Relaxed structures: Mg2Au3Bi

Films of Mg2Au3Bi with (101) faces were cut to different thicknesses. Each has the bulk's composition, and bare surfaces. Indices refer to the conventional cell of the ordered crystal (P4/mmm). The in-plane lattice was held at the bulk's, and all atoms relaxed.

The (101) surface of Mg2Au3Bi (P4/mmm), 6.3 Å film, relaxed in r2SCAN:
12
Lattice="11.1768 0 0 0 3.333 0 0 0 18.3702" pbc="T T F"
Mg 1.29 0 6.631
Au 7.8 1.666 6.906
Au 10.522 1.666 7.615
Bi 5.36 0 7.689
Au 2.653 1.666 8.234
Mg 8.563 0 8.85
Mg 0.572 0 9.52
Au 6.481 1.666 10.136
Bi 3.775 0 10.681
Au 9.789 1.666 10.755
Au 1.335 1.666 11.464
Mg 7.845 0 11.739

The (101) surface of Mg2Au3Bi (P4/mmm), 6.3 Å film, relaxed in PBEsol:
12
Lattice="10.9973 0 0 0 3.3239 0 0 0 18.3702" pbc="T T F"
Mg 1.305 0 6.633
Au 7.658 1.662 6.908
Au 10.355 1.662 7.604
Bi 5.265 0 7.68
Au 2.636 1.662 8.284
Mg 8.428 0 8.855
Mg 0.561 0 9.515
Au 6.352 1.662 10.087
Bi 3.723 0 10.69
Au 9.63 1.662 10.766
Au 1.33 1.662 11.463
Mg 7.683 0 11.737

The (101) surface of Mg2Au3Bi (P4/mmm), 9.5 Å film, relaxed in r2SCAN:
18
Lattice="11.1768 0 0 0 3.333 0 0 0 21.5386" pbc="T T F"
Mg 1.464 0 6.768
Au 7.922 1.666 6.756
Bi 5.538 0 7.507
Au 10.632 1.666 7.579
Au 2.529 1.666 8.601
Mg 8.626 0 8.748
Mg 0.501 0 9.669
Au 6.661 1.666 9.903
Bi 4.057 0 10.769
Au 9.645 1.666 10.769
Au 1.453 1.666 11.636
Mg 7.613 0 11.869
Mg 10.665 0 12.791
Au 5.585 1.666 12.938
Bi 2.576 0 14.032
Au 8.658 1.666 13.96
Mg 6.65 0 14.771
Au 0.192 1.666 14.783

The (101) surface of Mg2Au3Bi (P4/mmm), 9.5 Å film, relaxed in PBEsol:
18
Lattice="10.9973 0 0 0 3.3239 0 0 0 21.5386" pbc="T T F"
Mg 1.426 0 6.742
Au 7.687 1.662 6.824
Bi 5.294 0 7.599
Au 10.419 1.662 7.578
Au 2.562 1.662 8.55
Mg 8.469 0 8.772
Mg 0.515 0 9.634
Au 6.525 1.662 9.926
Bi 3.992 0 10.769
Au 9.49 1.662 10.769
Au 1.458 1.662 11.613
Mg 7.469 0 11.905
Mg 10.512 0 12.766
Au 5.422 1.662 12.989
Bi 2.69 0 13.94
Au 8.562 1.662 13.961
Au 0.296 1.662 14.715
Mg 6.557 0 14.797

The (101) surface of Mg2Au3Bi (P4/mmm), 12.7 Å film, relaxed in r2SCAN:
24
Lattice="11.1768 0 0 0 3.333 0 0 0 24.7071" pbc="T T F"
Mg 1.212 0 6.74
Au 7.856 1.666 6.88
Bi 5.355 0 7.464
Au 10.556 1.666 7.84
Au 2.64 1.666 8.269
Mg 8.53 0 8.864
Mg 0.67 0 9.769
Au 6.494 1.666 9.89
Bi 3.874 0 10.658
Au 9.747 1.666 10.791
Mg 7.626 0 11.811
Au 1.43 1.666 11.892
Au 5.663 1.666 12.815
Mg 10.644 0 12.896
Au 8.523 1.666 13.916
Bi 3.218 0 14.049
Au 0.598 1.666 14.817
Mg 6.423 0 14.938
Mg 9.739 0 15.843
Au 4.453 1.666 16.438
Au 7.713 1.666 16.867
Bi 1.738 0 17.243
Au 10.413 1.666 17.827
Mg 5.88 0 17.967

The (101) surface of Mg2Au3Bi (P4/mmm), 12.7 Å film, relaxed in PBEsol:
24
Lattice="10.9973 0 0 0 3.3239 0 0 0 24.7071" pbc="T T F"
Mg 1.254 0 6.726
Au 7.729 1.662 6.909
Bi 5.261 0 7.487
Au 10.42 1.662 7.833
Au 2.648 1.662 8.304
Mg 8.43 0 8.878
Mg 0.695 0 9.763
Au 6.383 1.662 9.874
Bi 3.858 0 10.683
Au 9.618 1.662 10.8
Mg 7.502 0 11.802
Au 1.433 1.662 11.906
Au 5.546 1.662 12.801
Mg 10.474 0 12.905
Au 8.358 1.662 13.907
Bi 3.121 0 14.024
Au 0.596 1.662 14.833
Mg 6.284 0 14.944
Mg 9.546 0 15.829
Au 4.33 1.662 16.403
Au 7.556 1.662 16.874
Bi 1.718 0 17.22
Au 10.247 1.662 17.798
Mg 5.725 0 17.981

The (101) surface of Mg2Au3Bi (P4/mmm), 15.8 Å film, relaxed in r2SCAN:
30
Lattice="11.1768 0 0 0 3.333 0 0 0 27.8755" pbc="T T F"
Mg 1.279 0 6.63
Au 7.956 1.666 6.873
Bi 5.57 0 7.418
Au 10.604 1.666 7.741
Au 2.383 1.666 8.426
Mg 8.596 0 8.896
Mg 0.509 0 9.764
Au 6.549 1.666 9.93
Bi 3.888 0 10.51
Au 9.669 1.666 10.907
Au 1.424 1.666 11.777
Mg 7.582 0 11.89
Au 5.589 1.666 12.851
Mg 10.726 0 12.974
Bi 3.036 0 13.938
Au 8.624 1.666 13.938
Mg 6.522 0 14.901
Au 0.482 1.666 15.025
Mg 9.666 0 15.986
Au 4.648 1.666 16.098
Au 7.58 1.666 16.968
Bi 2.184 0 17.365
Au 10.7 1.666 17.945
Mg 5.562 0 18.111
Mg 8.653 0 18.98
Au 3.688 1.666 19.45
Au 6.645 1.666 20.135
Bi 0.501 0 20.457
Au 9.292 1.666 21.002
Mg 4.793 0 21.246

The (101) surface of Mg2Au3Bi (P4/mmm), 15.8 Å film, relaxed in PBEsol:
30
Lattice="10.9973 0 0 0 3.3239 0 0 0 27.8755" pbc="T T F"
Mg 1.318 0 6.629
Au 7.775 1.662 6.94
Bi 5.329 0 7.514
Au 10.469 1.662 7.75
Au 2.606 1.662 8.303
Mg 8.509 0 8.91
Mg 0.657 0 9.698
Au 6.462 1.662 9.916
Bi 3.892 0 10.627
Au 9.631 1.662 10.883
Au 1.448 1.662 11.777
Mg 7.532 0 11.872
Au 5.521 1.662 12.803
Mg 10.583 0 12.994
Bi 2.987 0 13.938
Au 8.486 1.662 13.938
Mg 6.389 0 14.882
Au 0.454 1.662 15.073
Mg 9.44 0 16.003
Au 4.526 1.662 16.098
Au 7.341 1.662 16.993
Bi 2.083 0 17.248
Au 10.51 1.662 17.959
Mg 5.317 0 18.177
Mg 8.462 0 18.965
Au 3.369 1.662 19.572
Au 6.503 1.662 20.126
Bi 0.645 0 20.362
Au 9.197 1.662 20.936
Mg 4.656 0 21.247
